Nb4TiCN4 (P-6m2)

This crystal was built from Nb4WCN4 (P-6m2; itself made from NbN by substitution) by replacing W by Ti.

Method
We optimised the atoms and lattice with plane-wave r2SCAN in our DFT code, keeping the symmetry. For comparison we relaxed it with the hybrid HSE06 (our DFT code) and PBEsol (our DFT code).

Computing times, on virtual CPUs of a shared AMD EPYC server
Method | k-points | One run
r2SCAN (our DFT code) | 13×13×2 | 42 s on 1 CPU
PBEsol (our DFT code) | 13×13×2 | 31 s on 1 CPU
rSCAN (VASP) | 13×13×2 | not given
r2SCAN-L (VASP) | 13×13×2 | not given
HSE06 (our DFT code) | 12×12×2 | 43 s on 4 CPUs
HSE12s+SOC (our DFT code) | 12×12×2 | 4.6 min on 16 CPUs
One run is the wall time to compute the 10-atom cell from scratch, at fixed geometry with those k-points, plus any analysis of its bands, orbitals and charges, which differs between methods.

The formation energy's elemental references include diamond-cubic C. The resistivity is only the part that phonons cause in a perfect, ordered crystal, by the Boltzmann equation with harmonic phonons and no thermal expansion. In tests, half of 74 compounds measured 1.1 to 2 times r2SCAN's value, or 1.2 to 2.1 times PBEsol's, in part from their defects. A quarter measured more, carbides often several times as much, and a few about a third less than was computed. The mean over directions is the inverse of the mean conductivity, and is near a polycrystal's value. HSE06 tends to make a metal's bands too wide and its moments too large, so a GGA is often nearer to measurement.

Structure
The crystal is hexagonal, P-6m2 (No. 187), with a = 2.965 Å, c = 14.142 Å. Its sites are C 1d (1/3, 2/3, 1/2); N 2h (1/3, 2/3, 0.2948), 2h (1/3, 2/3, 0.0958); Nb 2i (2/3, 1/3, 0.1954), 2i (2/3, 1/3, 0.3996); Ti 1e (2/3, 1/3, 0).

Stability
At 0 K, r2SCAN finds no imaginary vibration in a supercell of 500 atoms.

Properties
Property | Method and value
Formation energy (eV/atom) | r2SCAN gives −1.184, HSE06 gives −1.121, PBEsol gives −1.176
Volume per atom (Å³) | r2SCAN gives 10.76, HSE06 gives 10.57, PBEsol gives 10.55
Resistivity from phonons at 300 K (mean over directions), in μΩ cm | r2SCAN gives 34.8, PBEsol gives 23.6
Bulk modulus (GPa) | PBEsol gives 312

It has no band gap in r2SCAN, and the states at the Fermi level are mainly Nb d and Ti d. It has none in HSE06 or HSE12s+SOC either.